Crystal record: Rb2CdICl3 (Immm)

This crystal was built from Rb2CdCl4 (I4/mmm) by replacing 25% of the Cl by I in an ordered pattern.

How was it computed?
PBEsol: plane-wave DFT (GPAW), gave the structure
B3LYP: hybrid DFT (VASP), at the PBEsol geometry
PET-MAD-S 1.6: machine-learned potential, relaxed for itself

Computing times, on virtual CPUs of a shared server
Method | k-points | One run
PBEsol (GPAW) | 5×5×5 | 7.8 min on 2 CPUs
B3LYP (VASP) | 3×3×3 | not given
PET-MAD-S 1.6 | n/a | under 1 s on 1 CPU
One run is the wall time to compute the 7-atom cell from scratch, at fixed geometry with those k-points, plus any analysis of its bands, orbitals and charges, which differs between methods.

A machine-learned potential finds that this structure, once disturbed, distorts and gains at least 50 meV per atom. The B3LYP k-mesh misses a band edge, which was reached by a step of 0.31 eV along the PBEsol bands. Spin-orbit coupling is left out of the properties listed below, though the crystal holds I. The formation energy's elemental references include the I2 molecule.

Where are the atoms?
The crystal is orthorhombic (Immm). Its primitive cell in extended XYZ format, in Å:
7
Lattice="5.7475 0 0 0 5.288 0 -2.8738 2.644 8.1281" pbc="T T T"
I 2.874 0 0
Cl 0 2.644 0
Cl 0 5.288 2.581
Cl 2.874 2.644 5.547
Rb 0 5.288 5.741
Rb 2.874 2.644 2.387
Cd 0 0 0

Cd has 4 Cl at 2.58 to 2.64 and 2 I at 2.87 Å.

What is known of its stability?
At 0 K, PET-MAD-S 1.6 finds it unstable, with imaginary vibration at the zone centre (down to 39i cm⁻¹).

What does the calculation predict?
Band gap (eV): PBEsol gives 2.40, B3LYP gives 3.91
Formation energy (eV/atom): PBEsol gives −1.508, PET-MAD-S 1.6 gives −1.726
Volume per atom (Å³): PBEsol gives 35.29, PET-MAD-S 1.6 gives 36.34
Harmonic-mean electron mass (m_e): PBEsol gives 0.482
Harmonic-mean hole mass (m_e): PBEsol gives 0.61

In PBEsol the gap is indirect; the valence edge is mainly I p and Cl p; the conduction edge is mainly Cd s and Cl p.